Relaxed structures from a DFT study of Zn on Y's site in Y2O3 (Ia-3)

They can include metastable forms and reference structures, such as a clean host or a free molecule. Learned potentials proposed many of the starting structures, and made any amorphous part.

A periodic cell (O48Y31Zn, charge -2, net moment 1 μB), relaxed in DD-RSH-CAM:
80
Lattice="0 0 -10.6087 0 10.6087 0 10.6087 0 0" pbc="T T T"
Y 0.046 0.059 -10.588
Y 2.587 2.958 -10.557
Y 5.296 5.283 -10.592
Y 7.951 7.601 -10.594
Y 2.695 8.31 -10.587
Y 5.288 10.546 -10.553
O 3.853 1.359 -9.6
O 6.779 3.899 -9.565
O 1.493 6.701 -9.573
O 9.143 9.235 -9.567
O 4.422 8.901 -9.378
O 9.483 1.508 -9.238
O 0.99 3.93 -9.233
O 6.396 6.726 -9.217
O 1.401 9.531 -9.154
O 6.684 1.023 -9.122
O 3.895 4.232 -9.121
O 9.244 6.363 -9.129
Zn 2.33 0.553 -8.462
Y 5.275 2.597 -8.289
Y 0.03 7.973 -8.316
Y 2.293 5.306 -7.962
Y 7.611 5.295 -7.958
Y 8.316 10.607 -7.967
Y 0.047 2.622 -7.667
Y 5.273 7.988 -7.588
O 1.392 1.035 -6.752
O 9.251 4.252 -6.796
O 3.92 6.293 -6.791
O 6.73 9.568 -6.801
O 6.397 3.833 -6.7
O 1.049 6.781 -6.691
O 9.577 9.117 -6.697
O 4.401 1.644 -6.552
O 9.143 1.378 -6.367
O 1.496 3.911 -6.367
O 6.802 6.678 -6.339
O 4.027 9.035 -6.096
Y 5.283 10.605 -5.353
Y 2.693 2.273 -5.343
Y 7.969 2.99 -5.32
Y 0.012 5.292 -5.319
Y 5.313 5.281 -5.315
Y 2.693 7.583 -5.292
Y 7.955 8.309 -5.31
Y 0.03 10.594 -5.326
O 9.135 6.681 -4.265
O 1.481 9.198 -4.261
O 6.827 1.385 -4.236
O 3.827 3.907 -4.244
O 1.038 1.467 -3.94
O 9.566 3.822 -3.933
O 4.279 6.732 -3.895
O 6.397 9.107 -3.9
O 3.924 1.035 -3.806
O 6.697 4.245 -3.822
O 1.383 6.321 -3.799
O 9.242 9.555 -3.826
Y 5.305 2.624 -3
Y 0.012 7.959 -3.006
Y 8.304 5.304 -2.662
Y 2.309 10.592 -2.673
Y 7.61 10.598 -2.652
Y 3.018 5.271 -2.639
Y 0 2.645 -2.325
Y 5.312 7.946 -2.305
O 9.234 1.06 -1.49
O 1.372 4.245 -1.478
O 6.689 6.332 -1.478
O 3.925 9.548 -1.513
O 6.35 1.455 -1.387
O 4.254 3.79 -1.37
O 9.545 6.801 -1.397
O 1.043 9.139 -1.391
O 1.494 1.391 -1.138
O 9.114 3.929 -1.063
O 3.823 6.658 -1.054
O 6.81 9.203 -1.053
Y 7.924 2.296 -0.015
Y 10.607 5.332 -0.017

A periodic cell (O48Y31Zn, charge -3), relaxed in DD-RSH-CAM:
80
Lattice="0 0 -10.6087 0 10.6087 0 10.6087 0 0" pbc="T T T"
Y 0.075 0.056 -10.565
Y 5.272 5.282 -10.592
Y 7.949 7.597 -10.595
Y 2.695 8.323 -10.554
Y 5.338 10.556 -10.584
Y 2.584 2.905 -10.512
O 4.187 1.594 -9.963
O 6.788 3.904 -9.575
O 1.494 6.689 -9.574
O 9.124 9.223 -9.553
O 4.416 8.95 -9.357
O 9.495 1.501 -9.225
O 0.948 3.955 -9.205
O 6.387 6.738 -9.212
O 6.734 1 -9.113
O 3.885 4.268 -9.107
O 9.23 6.351 -9.137
O 1.345 9.447 -9.121
Zn 2.08 0.667 -8.486
Y 5.279 2.582 -8.345
Y 0.009 7.947 -8.299
Y 2.283 5.305 -7.964
Y 7.602 5.289 -7.963
Y 8.323 10.602 -7.956
Y 0.062 2.611 -7.651
Y 5.262 7.996 -7.586
O 9.246 4.265 -6.789
O 3.911 6.303 -6.786
O 6.725 9.557 -6.8
O 6.393 3.843 -6.705
O 1.04 6.769 -6.675
O 9.564 9.1 -6.67
O 1.321 1.016 -6.624
O 4.396 1.632 -6.585
O 9.116 1.372 -6.352
O 1.504 3.904 -6.352
O 6.793 6.679 -6.341
O 4.026 9.035 -6.08
Y 5.289 0.007 -5.365
Y 2.687 2.247 -5.346
Y 7.959 2.993 -5.335
Y 0.016 5.276 -5.31
Y 5.299 5.27 -5.324
Y 2.684 7.582 -5.288
Y 7.944 8.296 -5.3
Y -0.001 10.593 -5.278
O 6.83 1.381 -4.252
O 3.824 3.899 -4.257
O 9.133 6.668 -4.262
O 1.476 9.19 -4.244
O 1.035 1.463 -3.902
O 9.558 3.812 -3.929
O 4.274 6.726 -3.894
O 6.388 9.11 -3.91
O 3.93 1.029 -3.809
O 6.695 4.244 -3.827
O 1.379 6.32 -3.791
O 9.232 9.524 -3.798
Y 5.306 2.623 -2.992
Y 0.012 7.951 -2.99
Y 8.301 5.298 -2.659
Y 2.313 10.592 -2.662
Y 7.622 10.594 -2.657
Y 3.023 5.259 -2.627
Y 0.012 2.641 -2.313
Y 5.311 7.943 -2.309
O 9.255 1.049 -1.482
O 1.374 4.245 -1.475
O 6.686 6.327 -1.478
O 3.935 9.535 -1.519
O 6.424 1.459 -1.427
O 4.299 3.848 -1.417
O 9.541 6.797 -1.395
O 1.059 9.131 -1.383
O 1.489 1.387 -1.152
O 9.112 3.926 -1.064
O 6.838 9.186 -1.087
O 3.814 6.675 -1.049
Y 7.945 2.287 -0.007
Y 0.008 5.324 -0.014

A periodic cell (O48Y31Zn, net moment 1 μB), relaxed in DD-RSH-CAM:
80
Lattice="0 0 -10.6087 0 10.6087 0 10.6087 0 0" pbc="T T T"
Y 0.034 0.026 -10.59
Y 7.964 2.31 -10.606
Y 2.647 2.966 -10.582
Y 5.298 5.294 -10.599
Y 7.957 7.62 -10.603
O 6.789 3.925 -9.564
O 1.472 6.681 -9.58
O 9.172 9.233 -9.564
O 3.776 1.267 -9.486
O 4.441 8.877 -9.382
O 9.566 1.488 -9.225
O 1.045 3.821 -9.228
O 6.331 6.813 -9.21
O 6.689 1.039 -9.144
O 3.914 4.222 -9.118
O 9.223 6.368 -9.121
O 1.509 9.565 -9.122
Y 5.272 2.606 -8.273
Y 0.038 7.973 -8.306
Y 2.305 5.297 -7.961
Y 7.611 5.289 -7.954
Y 8.316 10.606 -7.962
Zn 2.779 0.07 -7.9
Y 0.018 2.644 -7.608
Y 5.34 7.915 -7.512
O 1.406 1.045 -6.808
O 9.233 4.254 -6.793
O 3.926 6.334 -6.772
O 6.703 9.554 -6.782
O 6.371 3.833 -6.691
O 1.053 6.782 -6.697
O 9.572 9.124 -6.697
O 4.334 1.613 -6.58
O 3.775 9.27 -6.537
O 9.135 1.379 -6.36
O 1.486 3.926 -6.36
O 6.796 6.679 -6.325
Y 5.266 0.027 -5.371
Y 0.025 -0.001 -5.329
Y 2.664 2.299 -5.329
Y 7.957 2.997 -5.31
Y 0.004 5.301 -5.308
Y 5.3 5.283 -5.29
Y 2.648 7.632 -5.345
Y 7.964 8.323 -5.291
O 6.781 1.382 -4.266
O 9.127 6.69 -4.258
O 1.493 9.223 -4.264
O 3.816 3.924 -4.239
O 1.038 1.478 -3.931
O 9.559 3.826 -3.924
O 4.251 6.809 -3.935
O 6.341 9.129 -3.925
O 3.914 1.03 -3.815
O 6.686 4.253 -3.817
O 1.386 6.36 -3.832
O 9.23 9.567 -3.833
Y 5.296 2.648 -3.017
Y 10.598 7.955 -3.019
Y 2.293 0.011 -2.669
Y 7.607 0.004 -2.673
Y 2.993 5.298 -2.655
Y 8.301 5.307 -2.652
Y 10.607 2.652 -2.312
Y 5.299 7.966 -2.3
O 9.23 1.046 -1.474
O 1.383 4.251 -1.474
O 6.684 6.358 -1.473
O 3.899 9.566 -1.472
O 6.349 1.495 -1.39
O 4.253 3.799 -1.366
O 9.559 6.792 -1.386
O 1.019 9.128 -1.394
O 1.487 1.387 -1.062
O 9.124 3.922 -1.053
O 3.807 6.685 -1.055
O 6.773 9.246 -1.04
Y 2.57 8.286 -0.068
Y 5.296 0.085 -0.046
Y 10.597 5.296 0.001

A periodic cell (O48Y31Zn, charge +1, net moment 2 μB), relaxed in DD-RSH-CAM:
80
Lattice="0 0 -10.6087 0 10.6087 0 10.6087 0 0" pbc="T T T"
Y 0.024 0.022 -10.588
Y 2.637 2.971 -10.577
Y 10.596 5.301 -10.606
Y 7.952 7.624 -10.601
O 6.794 3.938 -9.583
O 1.47 6.678 -9.576
O 9.16 9.234 -9.559
O 3.789 1.261 -9.377
O 4.422 8.868 -9.384
O 6.706 1.055 -9.159
O 9.576 1.485 -9.221
O 1.054 3.825 -9.22
O 6.324 6.818 -9.215
O 3.922 4.249 -9.144
O 9.215 6.363 -9.122
O 1.477 9.545 -9.133
Y 5.343 2.689 -8.396
Y 0.02 7.957 -8.307
Y 2.303 5.304 -7.959
Y 7.616 5.307 -7.958
Zn 2.7 10.603 -7.96
Y 8.313 10.606 -7.96
Y 0.025 2.649 -7.61
Y 5.345 7.922 -7.522
O 1.479 1.06 -6.785
O 9.214 4.244 -6.799
O 3.922 6.362 -6.775
O 6.705 9.557 -6.756
O 6.328 3.791 -6.704
O 1.056 6.786 -6.698
O 9.579 9.125 -6.696
O 4.433 1.748 -6.527
O 3.787 9.349 -6.546
O 9.158 1.375 -6.362
O 1.47 3.931 -6.34
O 6.792 6.671 -6.332
Y 7.955 2.985 -5.313
Y 5.288 5.285 -5.294
Y 10.593 5.311 -5.315
Y 2.637 7.637 -5.337
Y 7.988 8.306 -5.3
Y 5.304 10.536 -5.269
Y 0.023 10.59 -5.328
Y 2.562 2.339 -5.236
O 6.768 1.358 -4.272
O 9.123 6.685 -4.253
O 1.492 9.228 -4.262
O 3.802 3.92 -4.241
O 1.019 1.484 -3.914
O 9.555 3.822 -3.927
O 4.25 6.811 -3.939
O 6.343 9.118 -3.921
O 3.899 1.036 -3.84
O 6.68 4.245 -3.828
O 1.383 6.361 -3.844
O 9.229 9.562 -3.835
Y 5.294 2.649 -3.017
Y 10.599 7.947 -3.012
Y 7.622 0.003 -2.655
Y 2.98 5.306 -2.653
Y 8.295 5.303 -2.654
Y 2.292 10.607 -2.655
Y 10.595 2.661 -2.297
Y 5.29 7.962 -2.292
O 9.229 1.044 -1.472
O 1.383 4.246 -1.468
O 6.68 6.367 -1.482
O 3.9 9.576 -1.465
O 6.34 1.491 -1.387
O 4.247 3.796 -1.371
O 9.552 6.788 -1.383
O 1.017 9.127 -1.394
O 9.124 3.924 -1.054
O 3.805 6.689 -1.065
O 1.494 1.381 -1.05
O 6.77 9.25 -1.041
Y 2.56 8.269 -0.077
Y 5.307 0.072 -0.037
Y 7.986 2.303 -0.013
Y 5.29 5.321 -0.017

A periodic cell (O48Y31Zn, charge +3, net moment 2 μB), relaxed in HSE06:
80
Lattice="0 0 -10.6087 0 10.6087 0 10.6087 0 0" pbc="T T T"
Y 7.961 7.613 -10.604
O 3.795 1.348 -9.576
O 6.785 3.935 -9.549
O 1.48 6.841 -9.505
O 9.24 9.225 -9.541
O 9.518 1.525 -9.277
O 1.018 3.896 -9.27
O 6.301 6.832 -9.237
O 4.131 9.277 -9.193
O 6.667 1.042 -9.113
O 3.911 4.163 -9.13
O 9.201 6.333 -9.104
O 1.144 10.184 -8.465
Y 5.344 2.669 -8.261
Y 10.508 7.836 -8.205
Y 2.315 5.292 -7.955
Y 7.571 5.316 -7.952
Y 8.32 10.606 -7.955
Zn 3.638 10.534 -7.804
Y 10.499 2.773 -7.713
Y 5.309 7.941 -7.578
O 1.151 0.452 -7.485
O 9.203 4.283 -6.811
O 3.924 6.332 -6.801
O 6.682 9.575 -6.795
O 4.163 1.438 -6.716
O 6.338 3.793 -6.669
O 1.042 6.718 -6.664
O 9.531 9.087 -6.647
O 9.244 1.383 -6.377
O 1.471 3.768 -6.42
O 6.771 6.691 -6.351
O 3.846 9.217 -6.318
Y 7.971 2.986 -5.299
Y 0.005 5.276 -5.277
Y 5.316 5.315 -5.292
Y 2.65 7.605 -5.305
Y 7.943 8.269 -5.289
Y 5.332 10.58 -5.254
Y 2.748 2.368 -5.236
Y 10.54 10.516 -5.217
O 6.818 1.37 -4.269
O 3.824 3.926 -4.258
O 9.146 6.676 -4.255
O 1.485 9.217 -4.219
O 1.08 1.478 -4.045
O 9.558 3.805 -3.938
O 4.265 6.793 -3.925
O 6.369 9.117 -3.911
O 3.956 1.065 -3.796
O 6.696 4.257 -3.823
O 1.388 6.334 -3.811
O 9.242 9.546 -3.787
Y 5.34 2.665 -2.98
Y 0.019 7.923 -2.967
Y 7.617 0.003 -2.663
Y 3.012 5.314 -2.661
Y 8.299 5.308 -2.657
Y 2.34 10.607 -2.66
Y 0.001 2.683 -2.356
Y 5.341 7.934 -2.326
O 9.232 1.074 -1.527
O 1.379 4.279 -1.506
O 6.689 6.339 -1.473
O 3.966 9.545 -1.503
O 6.356 1.484 -1.378
O 4.247 3.813 -1.383
O 9.55 6.815 -1.374
O 1.084 9.133 -1.26
O 1.48 1.395 -1.088
O 9.142 3.941 -1.057
O 3.82 6.685 -1.037
O 6.83 9.231 -1.036
Y 10.521 0.092 -0.096
Y 2.584 3.046 -0.052
Y 2.741 8.257 -0.076
Y 7.938 2.356 -0.018
Y 5.314 5.283 -0.003
Y 10.601 5.351 -0.037
Y 5.388 10.591 -0.048

A periodic cell (O48Y31Zn, charge +3, net moment 2 μB), relaxed in DD-RSH-CAM:
80
Lattice="0 0 -10.6087 0 10.6087 0 10.6087 0 0" pbc="T T T"
Y 7.961 7.61 -10.605
O 3.716 1.34 -9.627
O 6.78 3.931 -9.536
O 1.478 6.845 -9.502
O 9.238 9.231 -9.536
O 9.501 1.528 -9.276
O 1.01 3.913 -9.273
O 6.318 6.813 -9.231
O 4.146 9.245 -9.201
O 6.639 1.051 -9.113
O 3.907 4.139 -9.135
O 9.203 6.344 -9.104
O 1.134 10.193 -8.452
Y 5.36 2.689 -8.235
Y 10.51 7.838 -8.205
Y 2.309 5.289 -7.952
Y 7.579 5.322 -7.951
Y 8.322 10.608 -7.949
Zn 3.639 10.5 -7.796
Y 10.491 2.781 -7.715
Y 5.307 7.935 -7.579
O 1.14 0.445 -7.488
O 9.202 4.28 -6.807
O 3.919 6.323 -6.793
O 6.691 9.57 -6.793
O 4.178 1.437 -6.727
O 6.345 3.797 -6.677
O 1.042 6.712 -6.667
O 9.528 9.09 -6.647
O 9.245 1.385 -6.379
O 1.469 3.761 -6.424
O 6.771 6.689 -6.353
O 3.881 9.194 -6.292
Y 7.974 2.989 -5.292
Y 0.008 5.279 -5.276
Y 5.32 5.317 -5.29
Y 2.657 7.607 -5.307
Y 7.946 8.268 -5.291
Y 5.336 10.572 -5.255
Y 2.758 2.365 -5.234
Y 10.535 10.512 -5.212
O 6.82 1.374 -4.263
O 3.833 3.924 -4.261
O 9.156 6.679 -4.251
O 1.479 9.215 -4.214
O 1.087 1.468 -4.04
O 9.556 3.813 -3.934
O 4.267 6.785 -3.923
O 6.38 9.119 -3.908
O 3.958 1.069 -3.805
O 6.7 4.251 -3.827
O 1.392 6.34 -3.818
O 9.241 9.546 -3.792
Y 5.339 2.661 -2.978
Y 0.02 7.924 -2.969
Y 2.34 0.003 -2.655
Y 7.614 0.002 -2.664
Y 3.017 5.321 -2.671
Y 8.298 5.312 -2.658
Y 10.604 2.689 -2.354
Y 5.344 7.932 -2.331
O 9.229 1.076 -1.521
O 1.369 4.297 -1.514
O 6.693 6.344 -1.468
O 3.972 9.542 -1.5
O 6.358 1.472 -1.378
O 4.244 3.834 -1.395
O 9.547 6.813 -1.377
O 1.093 9.151 -1.258
O 1.474 1.411 -1.086
O 9.139 3.942 -1.061
O 3.831 6.686 -1.042
O 6.826 9.227 -1.033
Y 10.517 0.1 -0.097
Y 2.571 3.083 -0.075
Y 2.757 8.255 -0.07
Y 7.929 2.356 -0.017
Y 5.319 5.283 -0.003
Y 10.593 5.36 -0.037
Y 5.398 10.56 -0.045
